Relaxed structures: HfZr2CN2

In HfZr2CN2, one C atom in 4 was replaced by B, P or S. All runs used one cell of 24 atoms, in which the atoms and the lattice relaxed.

HfZr2CN2 (P-3m1), relaxed in r2SCAN+rVV10 (VASP):
{"group": "P-3m1", "cell": {"a": 3.256, "c": 7.969}, "sites": [["C", "1a", 0, 0, 0], ["Hf", "1b", 0, 0, 0.5], ["N", "2d", "1/3", "2/3", 0.3469], ["Zr", "2d", "1/3", "2/3", 0.8362]]}

B substituting for C in HfZr2CN2 (P-3m1), 1 in 4, relaxed in PBEsol (Quantum ESPRESSO):
{"group": "P-3m1", "cell": {"a": 6.501, "c": 7.943}, "sites": [["B", "1a", 0, 0, 0], ["C", "3e", 0, 0.5, 0], ["Hf", "1b", 0, 0, 0.5], ["Hf", "3f", 0, 0.5, 0.5], ["N", "2d", "1/3", "2/3", 0.6534], ["N", "6i", 0.1671, 0.3342, 0.3454], ["Zr", "2d", "1/3", "2/3", 0.1633], ["Zr", "6i", 0.1683, 0.3367, 0.8335]]}

B substituting for C in HfZr2CN2 (P-3m1), 1 in 4, relaxed in r2SCAN+rVV10 (VASP):
{"group": "P-3m1", "cell": {"a": 6.533, "c": 7.997}, "sites": [["B", "1a", 0, 0, 0], ["C", "3e", 0, 0.5, 0], ["Hf", "1b", 0, 0, 0.5], ["Hf", "3f", 0, 0.5, 0.5], ["N", "2d", "1/3", "2/3", 0.6506], ["N", "6i", 0.1672, 0.3344, 0.3481], ["Zr", "2d", "1/3", "2/3", 0.1622], ["Zr", "6i", 0.1679, 0.3359, 0.8348]]}

P substituting for C in HfZr2CN2 (P-3m1), 1 in 4, relaxed in PBEsol (Quantum ESPRESSO):
{"group": "P-3m1", "cell": {"a": 6.553, "c": 8.005}, "sites": [["C", "3e", 0, 0.5, 0], ["Hf", "1b", 0, 0, 0.5], ["Hf", "3f", 0, 0.5, 0.5], ["N", "2d", "1/3", "2/3", 0.6496], ["N", "6i", 0.1666, 0.3332, 0.3461], ["P", "1a", 0, 0, 0], ["Zr", "2d", "1/3", "2/3", 0.1641], ["Zr", "6i", 0.1759, 0.3518, 0.8253]]}

P substituting for C in HfZr2CN2 (P-3m1), 1 in 4, relaxed in r2SCAN+rVV10 (VASP):
{"group": "P-3m1", "cell": {"a": 6.586, "c": 8.06}, "sites": [["C", "3e", 0, 0.5, 0], ["Hf", "1b", 0, 0, 0.5], ["Hf", "3f", 0, 0.5, 0.5], ["N", "2d", "1/3", "2/3", 0.6468], ["N", "6i", 0.1664, 0.3329, 0.349], ["P", "1a", 0, 0, 0], ["Zr", "2d", "1/3", "2/3", 0.1633], ["Zr", "6i", 0.1765, 0.3529, 0.827]]}

S substituting for C in HfZr2CN2 (P-3m1), 1 in 4, relaxed in PBEsol (Quantum ESPRESSO):
{"group": "P-3m1", "cell": {"a": 6.543, "c": 7.988}, "sites": [["C", "3e", 0, 0.5, 0], ["Hf", "1b", 0, 0, 0.5], ["Hf", "3f", 0, 0.5, 0.5], ["N", "2d", "1/3", "2/3", 0.6492], ["N", "6i", 0.1658, 0.3315, 0.3448], ["S", "1a", 0, 0, 0], ["Zr", "2d", "1/3", "2/3", 0.1643], ["Zr", "6i", 0.1778, 0.3557, 0.825]]}

S substituting for C in HfZr2CN2 (P-3m1), 1 in 4, relaxed in r2SCAN+rVV10 (VASP):
{"group": "P-3m1", "cell": {"a": 6.575, "c": 8.047}, "sites": [["C", "3e", 0, 0.5, 0], ["Hf", "1b", 0, 0, 0.5], ["Hf", "3f", 0, 0.5, 0.5], ["N", "2d", "1/3", "2/3", 0.6464], ["N", "6i", 0.1655, 0.3311, 0.3473], ["S", "1a", 0, 0, 0], ["Zr", "2d", "1/3", "2/3", 0.1634], ["Zr", "6i", 0.1787, 0.3574, 0.8257]]}
